Relaxed structures: TaTe4

In TaTe4, one Ta atom in 6 was replaced by As, Rh or Er. All runs used one cell of 30 atoms, in which the atoms and the lattice relaxed.

As substituting for Ta in TaTe4 (C2/c), 1 in 6, relaxed in PBEsol:
{"group": "C2", "cell": {"a": 16.166, "b": 9.233, "c": 11.724, "beta": 93.71}, "sites": [["As", "2b", 0, 0.1733, 0.5], ["Ta", "2a", 0, 0.7558, 0], ["Ta", "4c", 0.1559, 0.7524, 0.8427], ["Ta", "4c", 0.1839, 0.2551, 0.3131], ["Te", "4c", 0.0049, 0.8457, 0.2341], ["Te", "4c", 0.0123, 0.1666, 0.2611], ["Te", "4c", 0.0452, 0.5172, 0.8621], ["Te", "4c", 0.0577, 0.4753, 0.3466], ["Te", "4c", 0.112, 0.9923, 0.9779], ["Te", "4c", 0.1348, 0.0083, 0.463], ["Te", "4c", 0.1593, 0.6619, 0.6035], ["Te", "4c", 0.164, 0.6644, 0.0747], ["Te", "4c", 0.1678, 0.346, 0.552], ["Te", "4c", 0.1763, 0.3451, 0.0862], ["Te", "4c", 0.2093, 0.9897, 0.6986], ["Te", "4c", 0.2285, 0.0154, 0.1837]]}

As substituting for Ta in TaTe4 (C2/c), 1 in 6, relaxed in r2SCAN:
{"group": "C2", "cell": {"a": 16.6, "b": 9.412, "c": 11.915, "beta": 93.77}, "sites": [["As", "2b", 0, 0.1676, 0.5], ["Ta", "2a", 0, 0.7553, 0], ["Ta", "4c", 0.155, 0.7518, 0.8432], ["Ta", "4c", 0.1833, 0.2551, 0.3148], ["Te", "4c", 0.002, 0.8487, 0.2315], ["Te", "4c", 0.0145, 0.1676, 0.2635], ["Te", "4c", 0.0454, 0.521, 0.8616], ["Te", "4c", 0.057, 0.4718, 0.3434], ["Te", "4c", 0.1121, 0.987, 0.979], ["Te", "4c", 0.1321, 0.0104, 0.4685], ["Te", "4c", 0.1619, 0.6645, 0.0723], ["Te", "4c", 0.1629, 0.6585, 0.6046], ["Te", "4c", 0.1653, 0.3488, 0.5503], ["Te", "4c", 0.179, 0.3479, 0.091], ["Te", "4c", 0.21, 0.9842, 0.698], ["Te", "4c", 0.2273, 0.0214, 0.1834]]}

As substituting for Ta in TaTe4 (C2/c), 1 in 6, relaxed in HSE06:
{"group": "C2", "cell": {"a": 16.463, "b": 9.308, "c": 11.804, "beta": 93.7}, "sites": [["As", "2b", 0, 0.1721, 0.5], ["Ta", "2a", 0, 0.756, 0], ["Ta", "4c", 0.1561, 0.751, 0.8418], ["Ta", "4c", 0.1829, 0.2546, 0.3158], ["Te", "4c", 0.0017, 0.8495, 0.2317], ["Te", "4c", 0.014, 0.1687, 0.263], ["Te", "4c", 0.0458, 0.5187, 0.8627], ["Te", "4c", 0.0552, 0.4737, 0.3413], ["Te", "4c", 0.113, 0.9883, 0.9788], ["Te", "4c", 0.132, 0.0113, 0.4691], ["Te", "4c", 0.1625, 0.6634, 0.0727], ["Te", "4c", 0.1628, 0.6562, 0.6031], ["Te", "4c", 0.1663, 0.3479, 0.553], ["Te", "4c", 0.1783, 0.3474, 0.0905], ["Te", "4c", 0.2106, 0.9862, 0.6973], ["Te", "4c", 0.2261, 0.019, 0.1829]]}

Rh substituting for Ta in TaTe4 (C2/c), 1 in 6, relaxed in PBEsol:
{"group": "C2", "cell": {"a": 15.883, "b": 9.192, "c": 11.911, "beta": 93.36}, "sites": [["Rh", "2a", 0, 0.7571, 0], ["Ta", "2b", 0, 0.2409, 0.5], ["Ta", "4c", 0.1583, 0.2451, 0.3413], ["Ta", "4c", 0.1842, 0.7568, 0.8132], ["Te", "4c", 0.0069, 0.3355, 0.7279], ["Te", "4c", 0.0103, 0.6605, 0.7744], ["Te", "4c", 0.0479, 0.004, 0.362], ["Te", "4c", 0.0554, 0.9721, 0.8512], ["Te", "4c", 0.1118, 0.4828, 0.4752], ["Te", "4c", 0.1145, 0.5404, 0.9645], ["Te", "4c", 0.1565, 0.1667, 0.1029], ["Te", "4c", 0.1634, 0.8468, 0.0509], ["Te", "4c", 0.1676, 0.1528, 0.5713], ["Te", "4c", 0.1713, 0.8369, 0.5868], ["Te", "4c", 0.2051, 0.4903, 0.1993], ["Te", "4c", 0.2239, 0.5103, 0.6868]]}

Er substituting for Ta in TaTe4 (C2/c), 1 in 6, spin-polarized, relaxed in PBEsol:
{"group": "C2", "cell": {"a": 16.601, "b": 9.227, "c": 11.473, "beta": 92.91}, "sites": [["Er", "2b", 0, 0.2462, 0.5], ["Ta", "2a", 0, 0.749, 0], ["Ta", "4c", 0.1562, 0.751, 0.8405], ["Ta", "4c", 0.1815, 0.2511, 0.3167], ["Te", "4c", 0.0012, 0.841, 0.2384], ["Te", "4c", 0.0158, 0.1547, 0.2488], ["Te", "4c", 0.0481, 0.5131, 0.8578], ["Te", "4c", 0.0621, 0.4827, 0.3458], ["Te", "4c", 0.1102, 0.987, 0.9797], ["Te", "4c", 0.1247, 0.0159, 0.469], ["Te", "4c", 0.1598, 0.66, 0.076], ["Te", "4c", 0.1663, 0.6593, 0.5978], ["Te", "4c", 0.1694, 0.3447, 0.5626], ["Te", "4c", 0.1808, 0.3411, 0.0846], ["Te", "4c", 0.2126, 0.9858, 0.694], ["Te", "4c", 0.2285, 0.015, 0.1833]]}
